Tetragonal Ca2Cr6P5 from first principles

The starting structure is that of Eu2Cu6P5 (I4/mmm), with Cu replaced by Cr, and Eu replaced by Ca.

Method
VASP relaxed the atoms and the lattice in PBE, with PBE PAW potentials (P, Ca_pv, Cr_pv), a 520 eV cutoff, Gaussian smearing of 0.1 eV and 7×7×7 k-points along the computed cell's own vectors. The spins are collinear and spin–orbit coupling is left out, so no moment has an orbital part. An atom's moment is the part within a sphere round it, so the atoms' moments needn't add up to the cell's. In a test, such moments on V to Ni lay typically 0.2 to 0.4 μB from measured ordered moments. In a test, a search of spin orders like the one below ended with antiparallel spins for three in four known antiferromagnets, and with parallel ones for seven in eight ferromagnets.

Computing times, on virtual CPUs of a shared Intel Xeon server
Method | k-points | Work | Runs | Total CPU time
PBE (VASP) | 7×7×7 | 1 cell of 13 atoms, relaxed | 20 | 7.7 h
A total includes any relaxation, mostly from another method's geometry, and further runs for band edges, spin states, other properties or references, whose cells and meshes can differ.

The PBE formation energy is against the pure elements, each relaxed by the same method, and has no fitted corrections. In a test on known compounds, such values lay typically 0.05 eV per atom from measured enthalpies, and over 0.18 in one case of ten. It doesn't show whether the crystal is stable against other compounds.

Structure
The crystal is tetragonal (I4/mmm). Its 13-atom cell in extended XYZ format, in Å:
13
Lattice="0 -3.9202 0 -3.9202 0 0 1.9601 -1.9601 -13.0709" pbc="T T T"
P -1.96 -1.96 0
P 0 -3.92 -2.692
P -1.96 -1.96 -10.379
P 0 -3.92 -5.246
P -1.96 -1.96 -7.825
Ca 0 -3.92 -9.104
Ca -1.96 -1.96 -3.967
Cr 0 -1.96 -1.372
Cr -1.96 -3.92 -1.372
Cr -1.96 -3.92 -11.699
Cr 0 -1.96 -11.699
Cr -1.96 -3.92 -6.535
Cr 0 -1.96 -6.535

Spin moments in μB, in the same order of atoms:
PBE: 0.00 0.00 0.00 0.00 0.00 0.00 0.00 2.38 −2.38 −2.38 2.38 1.98 −1.98

Results
Property | Method and value
Net spin moment of the 13-atom cell | PBE gives 0.00 μB
Formation energy | PBE gives −0.533 eV/atom
Volume | PBE gives 15.45 Å³ per atom

In PBE the state given has antiparallel spins that cancel, and no gap or one of under 0.1 eV. Its spins started with sizes of 3 μB on Cr. The crystal was first relaxed from a start with parallel spins, and two other patterns of signs were then tried at that geometry. The lower lay 15 meV per atom of Cr below the first state, so it was relaxed in its turn and is the one given. The first had parallel spins, with a net moment of 8.52 μB for this cell. An order that wasn't tried may lie lower. The relaxation kept the symmetry of the atoms and their starting spins. Any distortions of under 0.02 Å were then averaged out.